Crystal record: Ag2InSn (P2/m)

Ag2InSn was built from AuIn (Cm; itself made from In by substitution) by relaxing it anew from the CuPt type structure, then replacing Au by Ag, then rearranging the In and Ag atoms into a pattern of space group C2/m, then making a 1 + 1 superlattice of In and Sn (010) planes ({11-20} on the underlying hexagonal axes).

Method
PBEsol: plane-wave DFT, gave the structure
PET-OMat-S: machine-learned potential, relaxed for itself
r2SCAN: meta-GGA DFT, relaxed for itself

Computing times, on virtual CPUs of a shared Intel Xeon (Granite Rapids) server
Method | k-points | One run
PBEsol | 12×9×8 | 2 min on 1 CPU
r2SCAN | 12×9×8 | 1.9 min on 1 CPU
PET-OMat-S | n/a | under 1 s on 1 CPU
One run is the wall time to compute the 4-atom cell from scratch, at fixed geometry with those k-points, plus any analysis of its bands, orbitals and charges, which differs between methods.

A machine-learned potential finds that this structure, once disturbed, distorts and gains at least 12 meV per atom. The density of states is a broadened average over interpolated bands, and can be 20% or more from the value at the Fermi level itself. The k-mesh alone can make changes of about 3% in the density of states, so its trend here is hardly resolved.

Structure
Monoclinic, P2/m (No. 10), with a = 4.860 Å, b = 3.268 Å, c = 5.634 Å, β = 112.8°
Sn 1a (0, 0, 0)
In 1f (0, 1/2, 1/2)
Ag 1g (1/2, 0, 1/2), 1e (1/2, 1/2, 0)

Stability
At 0 K, PET-OMat-S finds it unstable, with imaginary vibration at the zone centre (down to 47i cm⁻¹).

Properties
Property | Method and value
Formation energy (eV/atom) | PBEsol gives 0.016, PET-OMat-S gives 0.017, r2SCAN gives 0.074
Volume per atom (Å³) | PBEsol gives 20.61, PET-OMat-S gives 22.28, r2SCAN gives 21.36
Bulk modulus (GPa) | PET-OMat-S gives 51
Density of states within 0.4 eV of E_F (states/eV per atom) | PBEsol gives 0.34, r2SCAN gives 0.33

It has no band gap in PBEsol.